Relaxed structures: CuGaCl4

In CuGaCl4 at 6 GPa, every Ga atom was replaced by Al or In. Each began in the structure of CuGaCl4, and the atoms and the lattice relaxed at 6 GPa within its symmetry.

CuGaCl4 (Cmmm), at 6 GPa, relaxed in PBEsol (GPAW):
{"group": "Cmmm", "cell": {"a": 7.735, "b": 8.16, "c": 3.498}, "sites": [["Cl", "4h", 0.2024, 0, 0.5], ["Cl", "4i", 0, 0.2996, 0], ["Cu", "2a", 0, 0, 0], ["Ga", "2c", 0, 0.5, 0.5]]}
